Relaxed structures: CuO

The amount of Cl in strained CuO was varied, by putting it in place of one O atom in cells of 32, 16 and 8 atoms. In each cell the atoms and the lattice normal to the strained plane relaxed.

CuO (P42/mmc), under +1% of biaxial strain in the (001) plane, relaxed in PBE (GPAW):
{"group": "P4_2/mmc", "cell": {"a": 2.988, "c": 5.14}, "sites": [["Cu", "2c", 0, 0.5, 0], ["O", "2f", 0.5, 0.5, 0.25]]}

Cl substituting for O in CuO (P42/mmc), under +1% of biaxial strain in the (001) plane, 6.25% Cl, relaxed in PBE (GPAW):
{"group": "I-42m", "cell": {"a": 8.451, "c": 10.52}, "sites": [["Cl", "2a", 0, 0, 0], ["Cu", "8i", 0.1233, 0.1233, 0.3765], ["Cu", "8i", 0.1369, 0.1369, 0.8531], ["Cu", "16j", 0.1212, 0.3729, 0.1214], ["O", "2b", 0, 0, 0.5], ["O", "4c", 0, 0.5, 0], ["O", "4d", 0, 0.5, 0.25], ["O", "4e", 0, 0, 0.259], ["O", "8i", 0.2354, 0.2354, 0.2395], ["O", "8i", 0.2472, 0.2472, 0.495]]}

Cl substituting for O in CuO (P42/mmc), under +1% of biaxial strain in the (001) plane, 12.5% Cl, relaxed in PBE (GPAW):
{"group": "I-4m2", "cell": {"a": 5.976, "c": 10.829}, "sites": [["Cl", "2a", 0, 0, 0], ["Cu", "8i", 0, 0.252, 0.6227], ["Cu", "8i", 0, 0.2617, 0.138], ["O", "2b", 0, 0, 0.5], ["O", "2c", 0, 0.5, 0.25], ["O", "2d", 0, 0.5, 0.75], ["O", "4e", 0, 0, 0.26], ["O", "4f", 0, 0.5, 0.502]]}

Cl substituting for O in CuO (P42/mmc), under +1% of biaxial strain in the (001) plane, 25% Cl, relaxed in PBE (GPAW):
{"group": "I-42m", "cell": {"a": 4.226, "c": 11.33}, "sites": [["Cl", "2a", 0, 0, 0], ["Cu", "8i", 0.2258, 0.2258, 0.6361], ["O", "2b", 0, 0, 0.5], ["O", "4e", 0, 0, 0.2428]]}
